BaSrMg4 (Imm2)

This crystal was derived from BaSrAl4 (Imm2) by replacing Al by Mg.

r2SCAN: meta-GGA DFT (our DFT code), gave the structure
PBEsol: plane-wave DFT (our DFT code), relaxed for itself

Computing times, on virtual CPUs of a shared AMD EPYC server
Method | k-points | One run
r2SCAN (our DFT code) | 8×8×8 | 2.5 min on 1 CPU
PBEsol (our DFT code) | 8×8×8 | 83 s on 1 CPU
r2SCAN+D3(BJ)+SOC (our DFT code) | 8×8×8 | 2.4 min on 2 CPUs
TM (VASP) | 8×8×8 | not given
HSE06 (our DFT code) | 7×7×7 | 90 s on 8 CPUs
HISS (our DFT code) | 7×7×7 | 80 s on 8 CPUs
One run is the wall time to compute the 6-atom cell from scratch, at fixed geometry with those k-points, plus any analysis of its bands, orbitals and charges, which differs between methods.

The plasma energy is the unscreened one, from the bands' slopes on the Fermi surface, which was sampled on a fine grid of its own, and not on the k-mesh. It is not the plasmon's energy, which is shifted by transitions between bands. Among metals that have been measured, Drude fits to optical data mostly come within 10% of such values for simple and noble metals. They are up to about 40% lower for transition metals and their compounds, and lower still for strongly correlated ones. The mean over directions is a root mean square. The resistivity is only the part that phonons cause in a perfect, ordered crystal, by the Boltzmann equation with harmonic phonons and no thermal expansion. In tests, half of 74 compounds measured 1.1 to 2 times r2SCAN's value, or 1.2 to 2.1 times PBEsol's, in part from their defects. A quarter measured more, carbides often several times as much, and a few about a third less than was computed. The mean over directions is the inverse of the mean conductivity, and is near a polycrystal's value.

{"space_group": "Imm2 (No. 44)", "abc_angstrom": [5.481, 8.72, 8.699], "angles": [90, 90, 90], "sites": [["Mg", "4d", 0, 0.1805, 0.4007], ["Mg", "4d", 0, 0.321, 0.727], ["Sr", "2b", 0, 0.5, 0.1158], ["Ba", "2a", 0, 0, 0.0004]]}

Property | Method and value
Formation energy (eV/atom) | r2SCAN gives −0.036, PBEsol gives −0.044
Volume per atom (Å³) | r2SCAN gives 34.64, PBEsol gives 33.25
Resistivity from phonons at 300 K (mean over directions), in μΩ cm | r2SCAN gives 43.4, PBEsol gives 42.7
Drude plasma energy (mean over directions), in eV | r2SCAN gives 3.21, PBEsol gives 3.24

It has no band gap in r2SCAN. It has none in HSE06 or HISS either.

At 0 K, r2SCAN finds no imaginary vibration in a supercell of 162 atoms, though the machine-learned potential PET-OMat-S finds a vibration that is very soft or unstable.